Ni2AlO4 (Fd-3m)

The starting structure is Materials Project mp-768600.

VASP relaxed the atoms and the lattice in PBE+U, with PBE PAW potentials (O, Al, Ni_pv), a 520 eV cutoff, Gaussian smearing of 0.05 eV, U = 6.2 eV on Ni d and 5×5×5 k-points along the computed cell's own vectors. r2SCAN was run once at that geometry, with no U, from the same starting spins. The spins are collinear and spin–orbit coupling is left out, so no moment has an orbital part. An atom's moment is the part within a sphere round it, so the atoms' moments needn't add up to the cell's. In a test, such moments on V to Ni lay typically 0.2 to 0.4 μB from measured ordered moments. In a test, a search of spin orders like the one below ended with antiparallel spins for three in four known antiferromagnets, and with parallel ones for seven in eight ferromagnets.

Computing times, on virtual CPUs of a shared Intel Xeon server
Method | k-points | Work | Runs | Total CPU time
PBE+U (VASP) | 5×5×5 | 1 cell of 14 atoms, relaxed | 12 | 3.6 h
r2SCAN (VASP) | 5×5×5 | 1 cell of 14 atoms, fixed geometry | 1 | 5 min
A total includes any relaxation, mostly from another method's geometry, and further runs for band edges, spin states, other properties or references, whose cells and meshes can differ.

In a metal, r2SCAN tends to overstate moments. The PBE+U formation energy is against the pure elements, each relaxed by the same method but with no U on Ni. It includes the fitted corrections of Wang et al. (2021) that the Materials Project uses: −0.687 eV for each O and −2.541 eV for each Ni. In a test on known compounds, such values lay typically 0.05 eV per atom from measured enthalpies, and over 0.18 in one case of ten. It doesn't show whether the crystal is stable against other compounds.

The crystal is cubic, Fd-3m (No. 227, origin choice 1), with a = 8.213 Å. These and the sites are of the conventional cell, and the computed one has 14 atoms.

Element | Site | Position | Spin moment in PBE+U (μB) | Spin moment in r2SCAN (μB)
O | 32e | 0.1270, 0.1270, 0.3730 | −0.07 | 0.04
Al | 8b | 0, 0, 1/2 | 0.02 | 0.02
Ni | 16c | 0.1250, 0.1250, 0.1250 | 1.64 | 1.39

Net spin moment of the 14-atom cell: PBE+U gives 6.00 μB, r2SCAN gives 6.00 μB
Formation energy: PBE+U gives −1.928 eV/atom
Volume: PBE+U gives 9.89 Å³ per atom

In PBE+U the state given has parallel spins, and no gap or one of under 0.1 eV. Its spins started with sizes of 1 μB on Ni. The crystal was first relaxed from a start with parallel spins, and two other patterns of signs were then tried at that geometry. The first state is the one given. The nearest other had antiparallel spins that cancel, and lay 46 meV per atom of Ni above it. An order that wasn't tried may lie lower. The relaxation kept the symmetry of the atoms and their starting spins. Any distortions of under 0.02 Å were then averaged out.